Relaxed structures: GeSc2Te4

The Ge and Sc atoms of GeSc2Te4 were arranged in different patterns on the sites that they share. All patterns used one cell of 14 atoms with 6 of these sites, and the atoms and the lattice relaxed.

GeSc2Te4 (F222), relaxed in PBEsol (GPAW):
{"group": "F222", "cell": {"a": 8.219, "b": 8.221, "c": 11.517}, "sites": [["Ge", "4a", 0, 0, 0], ["Sc", "4b", 0, 0, 0.5], ["Sc", "4c", 0.25, 0.25, 0.25], ["Te", "8g", 0, 0, 0.2528], ["Te", "8h", 0.25, 0.25, 0.502]]}

GeSc2Te4 (Cmme), unstable to distortion according to a learned potential, relaxed in PBEsol (GPAW):
{"group": "Cmme", "cell": {"a": 8.146, "b": 11.504, "c": 8.302}, "sites": [["Ge", "4a", 0.25, 0, 0], ["Sc", "4b", 0.25, 0, 0.5], ["Sc", "4g", 0, 0.25, 0.7528], ["Te", "4e", 0.25, 0.25, 0], ["Te", "4f", 0.25, 0.25, 0.5], ["Te", "8m", 0, 0.0016, 0.2523]]}
